Relaxed structures: BaTiO3

In BaTiO3, every Ti atom was replaced by Zr, Sn, Ta or Pb. Each began in the structure of BaTiO3, and the atoms and the lattice relaxed within its symmetry.

BaTiO3 (Pm-3m), unstable to distortion according to a learned potential, relaxed in PBEsol (CP2K):
{"group": "Pm-3m", "cell": {"a": 3.997}, "sites": [["Ba", "1b", 0.5, 0.5, 0.5], ["O", "3d", 0, 0, 0.5], ["Ti", "1a", 0, 0, 0]]}

BaZrO3 (Pm-3m), relaxed in PBEsol (CP2K):
{"group": "Pm-3m", "cell": {"a": 4.209}, "sites": [["Ba", "1b", 0.5, 0.5, 0.5], ["O", "3d", 0, 0, 0.5], ["Zr", "1a", 0, 0, 0]]}

BaSnO3 (Pm-3m), relaxed in PBEsol (CP2K):
{"group": "Pm-3m", "cell": {"a": 4.19}, "sites": [["Ba", "1b", 0.5, 0.5, 0.5], ["O", "3d", 0, 0, 0.5], ["Sn", "1a", 0, 0, 0]]}

BaPbO3 (Pm-3m), unstable to distortion according to a learned potential, relaxed in LDA (VASP):
{"group": "Pm-3m", "cell": {"a": 4.27}, "sites": [["Ba", "1b", 0.5, 0.5, 0.5], ["O", "3d", 0, 0, 0.5], ["Pb", "1a", 0, 0, 0]]}

BaPbO3 (Pm-3m), unstable to distortion according to a learned potential, relaxed in PBEsol (CP2K):
{"group": "Pm-3m", "cell": {"a": 4.36}, "sites": [["Ba", "1b", 0.5, 0.5, 0.5], ["O", "3d", 0, 0, 0.5], ["Pb", "1a", 0, 0, 0]]}

BaZrO3 (Pm-3m), held on the lattice of BaTiO3, relaxed in LDA (VASP):
{"group": "Pm-3m", "cell": {"a": 3.942}, "sites": [["Ba", "1b", 0.5, 0.5, 0.5], ["O", "3d", 0, 0, 0.5], ["Zr", "1a", 0, 0, 0]]}

BaZrO3 (Pm-3m), held on the lattice of BaTiO3, relaxed in r2SCAN (VASP):
{"group": "Pm-3m", "cell": {"a": 3.998}, "sites": [["Ba", "1b", 0.5, 0.5, 0.5], ["O", "3d", 0, 0, 0.5], ["Zr", "1a", 0, 0, 0]]}

BaZrO3 (Pm-3m), held on the lattice of BaTiO3, relaxed in PBEsol (CP2K):
{"group": "Pm-3m", "cell": {"a": 3.997}, "sites": [["Ba", "1b", 0.5, 0.5, 0.5], ["O", "3d", 0, 0, 0.5], ["Zr", "1a", 0, 0, 0]]}
